Computed properties of In2ScAlO4 (P-3m1)

In2ScAlO4 was built from Cu2GaAlO4 (P-3m1; itself made from CuGaO2 by substitution) by replacing Ga by Sc, then replacing Cu by In.

We optimised the atoms and lattice with plane-wave PBE in our DFT code, keeping the symmetry. For comparison we relaxed it with the machine-learned potential SevenNet-0 and r2SCAN (our DFT code).

Computing times, on virtual CPUs of a shared Intel Xeon (Granite Rapids) server
Method | k-points | One run
PBE (our DFT code) | 9×9×2 | 18 s on 1 CPU
r2SCAN (our DFT code) | 9×9×2 | 14 s on 1 CPU
HSE06 (VASP) | 5×5×1 | not given
SevenNet-0 | n/a | under 1 s on 1 CPU
One run is the wall time to compute the 8-atom cell from scratch, at fixed geometry with those k-points, plus any analysis of its bands, orbitals and charges, which differs between methods.

The crystal is trigonal (P-3m1). Its primitive cell in POSCAR format:
In2ScAlO4
1.0
3.0622 0 0
-1.5311 2.652 0
0 0 13.2585
O Al In Sc
4 1 2 1
Direct
0.3333 0.6667 0.416
0.6667 0.3333 0.9295
0.3333 0.6667 0.0705
0.6667 0.3333 0.584
0 0 0
0.6667 0.3333 0.7558
0.3333 0.6667 0.2442
0 0 0.5

Sc has 6 O at 2.09 Å; Al has 6 O at 2.00 Å.

At 0 K, PBE finds no imaginary vibration at the zone centre.

Method | Formation energy (eV/atom) | Volume per atom (Å³) | Bulk modulus (GPa) | Highest TO phonon at Γ (cm⁻¹)
PBE | −2.230 | 13.46 | 125 | 603
SevenNet-0 | −2.231 | 13.84 | 96 | 569
r2SCAN | −2.496 | 13.02 | 140 | 644

It has no band gap in PBE.